Relaxed structures: ThDy

In ThDy, every Dy atom was replaced by Y, La or Gd. Each began in the structure of ThDy, and the atoms and the lattice relaxed within its symmetry.

ThDy (Pm-3m), spin-polarized, not the ground state, unstable to distortion according to a learned potential, relaxed in PBEsol (our DFT code):
{"group": "Pm-3m", "cell": {"a": 3.898}, "sites": [["Dy", "1a", 0, 0, 0], ["Th", "1b", 0.5, 0.5, 0.5]]}

ThDy (Pm-3m), spin-polarized, not the ground state, unstable to distortion according to a learned potential, relaxed in r2SCAN (VASP):
{"group": "Pm-3m", "cell": {"a": 4.014}, "sites": [["Dy", "1a", 0, 0, 0], ["Th", "1b", 0.5, 0.5, 0.5]]}

ThY (Pm-3m), unstable to distortion according to a learned potential, relaxed in PBEsol+U (VASP):
{"group": "Pm-3m", "cell": {"a": 3.951}, "sites": [["Th", "1b", 0.5, 0.5, 0.5], ["Y", "1a", 0, 0, 0]]}

ThLa (Pm-3m), unstable to distortion according to a learned potential, relaxed in PBEsol+U (VASP):
{"group": "Pm-3m", "cell": {"a": 3.997}, "sites": [["La", "1a", 0, 0, 0], ["Th", "1b", 0.5, 0.5, 0.5]]}

ThGd (Pm-3m), spin-polarized, not the ground state, unstable to distortion according to a learned potential, relaxed in PBEsol+U (VASP):
{"group": "Pm-3m", "cell": {"a": 3.955}, "sites": [["Gd", "1a", 0, 0, 0], ["Th", "1b", 0.5, 0.5, 0.5]]}

ThGd (Pm-3m), spin-polarized, not the ground state, unstable to distortion according to a learned potential, relaxed in r2SCAN (VASP):
{"group": "Pm-3m", "cell": {"a": 4.027}, "sites": [["Gd", "1a", 0, 0, 0], ["Th", "1b", 0.5, 0.5, 0.5]]}

ThLa (Pm-3m), held on the lattice of ThDy, relaxed in PBEsol (our DFT code):
{"group": "Pm-3m", "cell": {"a": 3.898}, "sites": [["La", "1a", 0, 0, 0], ["Th", "1b", 0.5, 0.5, 0.5]]}

ThLa (Pm-3m), held on the lattice of ThDy, relaxed in PBEsol+U (VASP):
{"group": "Pm-3m", "cell": {"a": 3.976}, "sites": [["La", "1a", 0, 0, 0], ["Th", "1b", 0.5, 0.5, 0.5]]}
